C8H21NO4Se (P-1)

This crystal was derived from C8H21NO4S (P-1) by replacing S by Se. The last rVV10 run on this cell left a force of 0.08 eV/Å, so it isn't at rest in the electronic state that this run found.

The geometry is from rVV10 (our DFT code, 420 eV cutoff) under symmetry constraints. Single-point runs followed with the hybrid HSE06+D3(BJ) (our DFT code).

Computing times, on virtual CPUs of a shared AMD EPYC server
Method | k-points | One run
rVV10 (our DFT code) | 3×3×3 | 84 s on 2 CPUs
r2SCAN+D3(BJ) (VASP) | 3×3×3 | not given
HSE06+D3(BJ) (our DFT code) | 2×2×2 | 85 s on 2 CPUs
HISS+SOC (our DFT code) | 2×2×2 | 3.9 min on 8 CPUs
One run is the wall time to compute the 70-atom cell from scratch, at fixed geometry with those k-points, plus any analysis of its bands, orbitals and charges, which differs between methods.

The formation energy's elemental references include diamond-cubic C.

The crystal is triclinic (P-1). Its primitive cell in extended XYZ format, in Å:
70
Lattice="8.2133 -0.0252 -0.0095 2.0531 8.3449 0.1553 0.0202 4.4964 8.548" pbc="T T T"
H 5.752 8.521 1.619
H 4.534 4.296 7.075
H 7.223 5.909 8.399
H 3.064 6.907 0.294
H 8.285 7.205 8.546
H 2.002 5.611 0.148
H 5.377 2.555 0.727
H 4.909 10.261 7.966
H 6.342 4.063 0.824
H 3.945 8.753 7.87
H 4.786 2.502 3.086
H 5.501 10.314 5.608
H 5.595 4.073 3.32
H 4.691 8.743 5.374
H 6.018 2.704 4.355
H 4.269 10.112 4.339
H 8.778 6.989 6.132
H 1.508 5.827 2.562
H 7.023 8.556 7.055
H 3.263 4.26 1.639
H 5.82 7.237 6.89
H 4.466 5.579 1.804
H 6.972 1.491 2.361
H 3.315 11.325 6.333
H 6.372 5.191 5.456
H 3.915 7.625 3.238
H 7.669 4.776 6.603
H 2.617 8.04 2.091
H 8.033 4.953 4.881
H 2.254 7.863 3.813
H 7.62 8.69 4.676
H 2.666 4.126 4.017
H 6.375 7.487 4.268
H 3.911 5.33 4.425
H 8.047 7.228 3.757
H 2.239 5.588 4.936
H 8.061 4.363 2.597
H 2.226 8.454 6.097
H 0.789 2.991 2.05
H 9.498 9.825 6.643
H 8.457 3.049 3.724
H 1.83 9.767 4.97
C 6.371 2.972 0.928
C 3.915 9.844 7.766
C 5.743 2.983 3.329
C 4.543 9.833 5.365
C 7.713 6.854 5.879
C 2.573 5.962 2.815
C 6.887 7.468 7.014
C 3.399 5.348 1.68
C 6.845 2.587 2.333
C 3.441 10.229 6.361
C 7.431 5.357 5.704
C 2.856 7.459 2.99
C 7.425 7.614 4.575
C 2.862 5.202 4.119
C 8.172 3.273 2.69
C 2.115 9.543 6.004
N 7.286 6.951 8.376
N 3.001 5.866 0.318
O 1.959 7.386 8.546
O 8.328 5.43 0.148
O 1.511 4.708 8.069
O 8.776 8.109 0.624
O 3.268 1.095 1.506
O 7.018 11.721 7.188
O 3.95 5.848 7.374
O 6.337 6.968 1.32
Se 2.635 5.879 8.406
Se 7.652 6.937 0.288

Property | rVV10 | HSE06+D3(BJ)
Band gap (eV) | 3.84 | 5.90
Formation energy (eV/atom) | −0.352 | n/a
Volume per atom (Å³) | 8.29 | n/a

In rVV10 the gap is indirect; the valence edge is mainly O p; the conduction edge is mainly O p and Se s.